Relaxed structures: RuNiAl2

In RuNiAl2, one Ni atom in 8 was replaced by Mn, Pt or Au. All runs used one cell of 32 atoms, in which the atoms and the lattice relaxed.

Mn substituting for Ni in RuNiAl2 (Fm-3m), 1 in 8, spin-polarized, relaxed in PBE:
{"group": "Fm-3m", "cell": {"a": 11.803}, "sites": [["Al", "32f", 0.123, 0.123, 0.123], ["Al", "32f", 0.125, 0.125, 0.375], ["Mn", "4a", 0, 0, 0], ["Ni", "4b", 0, 0, 0.5], ["Ni", "24d", 0, 0.25, 0.25], ["Ru", "8c", 0.25, 0.25, 0.25], ["Ru", "24e", 0, 0, 0.2533]]}

Pt substituting for Ni in RuNiAl2 (Fm-3m), 1 in 8, relaxed in PBE:
{"group": "Fm-3m", "cell": {"a": 11.838}, "sites": [["Al", "32f", 0.1248, 0.1248, 0.3752], ["Al", "32f", 0.1273, 0.1273, 0.1273], ["Ni", "4b", 0, 0, 0.5], ["Ni", "24d", 0, 0.25, 0.25], ["Pt", "4a", 0, 0, 0], ["Ru", "8c", 0.25, 0.25, 0.25], ["Ru", "24e", 0, 0, 0.2506]]}

Au substituting for Ni in RuNiAl2 (Fm-3m), 1 in 8, relaxed in PBE:
{"group": "Fm-3m", "cell": {"a": 11.867}, "sites": [["Al", "32f", 0.1241, 0.1241, 0.3759], ["Al", "32f", 0.1292, 0.1292, 0.1292], ["Au", "4a", 0, 0, 0], ["Ni", "4b", 0, 0, 0.5], ["Ni", "24d", 0, 0.25, 0.25], ["Ru", "8c", 0.25, 0.25, 0.25], ["Ru", "24e", 0, 0, 0.249]]}
